Relaxed structures: CaLaRu2Sn2

In CaLaRu2Sn2, a fraction x of the Ru atoms was replaced by Ir. Every composition used one cell of 12 atoms with 4 of these sites, and the atoms and the lattice relaxed.

CaLaRu2Sn2 (P4mm), relaxed in optB88-vdW (VASP):
{"group": "P4mm", "cell": {"a": 4.603, "c": 6.937}, "sites": [["Ca", "1b", 0.5, 0.5, 0.9966], ["La", "1a", 0, 0, 0.4057], ["Ru", "2c", 0, 0.5, 0.7015], ["Sn", "1a", 0, 0, 0.9073], ["Sn", "1b", 0.5, 0.5, 0.4966]]}

CaLaRu2Sn2 (P4mm), relaxed in r2SCAN+rVV10+SOC (our DFT code):
{"group": "P4mm", "cell": {"a": 4.571, "c": 6.932}, "sites": [["Ca", "1a", 0, 0, 0.9987], ["La", "1b", 0.5, 0.5, 0.4039], ["Ru", "2c", 0, 0.5, 0.7016], ["Sn", "1a", 0, 0, 0.5009], ["Sn", "1b", 0.5, 0.5, 0.9026]]}

CaLaRu2Sn2 (P4mm), relaxed in r2SCAN-L (VASP):
{"group": "P4mm", "cell": {"a": 4.605, "c": 6.949}, "sites": [["Ca", "1b", 0.5, 0.5, 0.997], ["La", "1a", 0, 0, 0.4053], ["Ru", "2c", 0, 0.5, 0.7015], ["Sn", "1a", 0, 0, 0.9052], ["Sn", "1b", 0.5, 0.5, 0.4986]]}

Ca2La2IrRu3Sn4 (Fmm2), relaxed in PBEsol (our DFT code):
{"group": "Fmm2", "cell": {"a": 9.012, "b": 9.042, "c": 13.935}, "sites": [["Ca", "8d", 0.2481, 0, 0.7498], ["Ir", "4a", 0, 0, 0.8985], ["La", "8c", 0, 0.2495, 0.549], ["Ru", "4a", 0, 0, 0.4008], ["Ru", "8b", 0.25, 0.25, 0.4], ["Sn", "8c", 0, 0.2465, 0.2953], ["Sn", "8d", 0.2487, 0, 0.5017]]}

Ca2La2IrRu3Sn4 (Fmm2), relaxed in r2SCAN+rVV10+SOC (our DFT code):
{"group": "Fmm2", "cell": {"a": 9.077, "b": 9.099, "c": 13.976}, "sites": [["Ca", "8d", 0.2483, 0, 0.7503], ["Ir", "4a", 0, 0, 0.8983], ["La", "8c", 0, 0.2497, 0.5496], ["Ru", "4a", 0, 0, 0.4003], ["Ru", "8b", 0.25, 0.25, 0.3996], ["Sn", "8c", 0, 0.2468, 0.2962], ["Sn", "8d", 0.2485, 0, 0.5004]]}

CaLaIrRuSn2 (Pmm2), relaxed in r2SCAN (our DFT code):
{"group": "Pmm2", "cell": {"a": 4.519, "b": 4.549, "c": 7.095}, "sites": [["Ca", "1a", 0, 0, 0.9984], ["Ir", "1c", 0.5, 0, 0.7013], ["La", "1d", 0.5, 0.5, 0.3999], ["Ru", "1b", 0, 0.5, 0.6997], ["Sn", "1a", 0, 0, 0.499], ["Sn", "1d", 0.5, 0.5, 0.9109]]}

CaLaIrRuSn2 (Pmm2), relaxed in PBEsol (our DFT code):
{"group": "Pmm2", "cell": {"a": 4.463, "b": 4.502, "c": 7.034}, "sites": [["Ca", "1a", 0, 0, 0.0016], ["Ir", "1c", 0.5, 0, 0.7012], ["La", "1d", 0.5, 0.5, 0.3992], ["Ru", "1b", 0, 0.5, 0.6988], ["Sn", "1a", 0, 0, 0.4946], ["Sn", "1d", 0.5, 0.5, 0.9138]]}

CaLaIrRuSn2 (Pmm2), relaxed in optB88-vdW (VASP):
{"group": "Pmm2", "cell": {"a": 4.531, "b": 4.57, "c": 7.053}, "sites": [["Ca", "1a", 0, 0, 0.9984], ["Ir", "1c", 0.5, 0, 0.7018], ["La", "1d", 0.5, 0.5, 0.4003], ["Ru", "1b", 0, 0.5, 0.6995], ["Sn", "1a", 0, 0, 0.4924], ["Sn", "1d", 0.5, 0.5, 0.9169]]}

CaLaIrRuSn2 (Pmm2), relaxed in r2SCAN+rVV10+SOC (our DFT code):
{"group": "Pmm2", "cell": {"a": 4.497, "b": 4.527, "c": 7.057}, "sites": [["Ca", "1c", 0.5, 0, 0.0002], ["Ir", "1a", 0, 0, 0.7015], ["La", "1b", 0, 0.5, 0.3982], ["Ru", "1d", 0.5, 0.5, 0.6999], ["Sn", "1b", 0, 0.5, 0.9121], ["Sn", "1c", 0.5, 0, 0.4972]]}

CaLaIrRuSn2 (Pmm2), relaxed in r2SCAN-L (VASP):
{"group": "Pmm2", "cell": {"a": 4.532, "b": 4.566, "c": 7.062}, "sites": [["Ca", "1a", 0, 0, 0.9993], ["Ir", "1c", 0.5, 0, 0.7017], ["La", "1d", 0.5, 0.5, 0.3986], ["Ru", "1b", 0, 0.5, 0.6999], ["Sn", "1a", 0, 0, 0.4952], ["Sn", "1d", 0.5, 0.5, 0.9146]]}

CaLaIrRuSn2 (Pmm2), relaxed in HSE06 (our DFT code):
{"group": "Pmm2", "cell": {"a": 4.509, "b": 4.532, "c": 7.096}, "sites": [["Ca", "1a", 0, 0, 0.0002], ["Ir", "1c", 0.5, 0, 0.7009], ["La", "1d", 0.5, 0.5, 0.3986], ["Ru", "1b", 0, 0.5, 0.7], ["Sn", "1a", 0, 0, 0.5018], ["Sn", "1d", 0.5, 0.5, 0.9078]]}

Ca2La2Ir3RuSn4 (Fmm2), relaxed in PBEsol (our DFT code):
{"group": "Fmm2", "cell": {"a": 8.882, "b": 8.922, "c": 14.216}, "sites": [["Ca", "8c", 0, 0.2472, 0.7487], ["Ir", "4a", 0, 0, 0.8995], ["Ir", "8b", 0.25, 0.25, 0.3997], ["La", "8d", 0.2488, 0, 0.0518], ["Ru", "4a", 0, 0, 0.4013], ["Sn", "8c", 0, 0.2476, 0.5038], ["Sn", "8d", 0.246, 0, 0.291]]}

Ca2La2Ir3RuSn4 (Fmm2), relaxed in r2SCAN+rVV10+SOC (our DFT code):
{"group": "Fmm2", "cell": {"a": 8.942, "b": 8.973, "c": 14.265}, "sites": [["Ca", "8c", 0, 0.2474, 0.7494], ["Ir", "4a", 0, 0, 0.8995], ["Ir", "8b", 0.25, 0.25, 0.3995], ["La", "8d", 0.2484, 0, 0.0521], ["Ru", "4a", 0, 0, 0.4006], ["Sn", "8c", 0, 0.2472, 0.5025], ["Sn", "8d", 0.2464, 0, 0.2917]]}

CaLaIr2Sn2 (P4mm), relaxed in r2SCAN (our DFT code):
{"group": "P4mm", "cell": {"a": 4.462, "c": 7.253}, "sites": [["Ca", "1b", 0.5, 0.5, 0.9999], ["Ir", "2c", 0, 0.5, 0.7005], ["La", "1a", 0, 0, 0.3942], ["Sn", "1a", 0, 0, 0.9196], ["Sn", "1b", 0.5, 0.5, 0.4945]]}

CaLaIr2Sn2 (P4mm), relaxed in PBEsol (our DFT code):
{"group": "P4mm", "cell": {"a": 4.414, "c": 7.187}, "sites": [["Ca", "1b", 0.5, 0.5, 0.0033], ["Ir", "2c", 0, 0.5, 0.7002], ["La", "1a", 0, 0, 0.3929], ["Sn", "1a", 0, 0, 0.9224], ["Sn", "1b", 0.5, 0.5, 0.4902]]}

CaLaIr2Sn2 (P4mm), relaxed in optB88-vdW (VASP):
{"group": "P4mm", "cell": {"a": 4.489, "c": 7.199}, "sites": [["Ca", "1a", 0, 0, 0.9996], ["Ir", "2c", 0, 0.5, 0.7005], ["La", "1b", 0.5, 0.5, 0.395], ["Sn", "1a", 0, 0, 0.4875], ["Sn", "1b", 0.5, 0.5, 0.9259]]}

CaLaIr2Sn2 (P4mm), relaxed in r2SCAN+rVV10+SOC (our DFT code):
{"group": "P4mm", "cell": {"a": 4.44, "c": 7.218}, "sites": [["Ca", "1a", 0, 0, 0.0019], ["Ir", "2c", 0, 0.5, 0.7005], ["La", "1b", 0.5, 0.5, 0.3929], ["Sn", "1a", 0, 0, 0.4925], ["Sn", "1b", 0.5, 0.5, 0.9208]]}
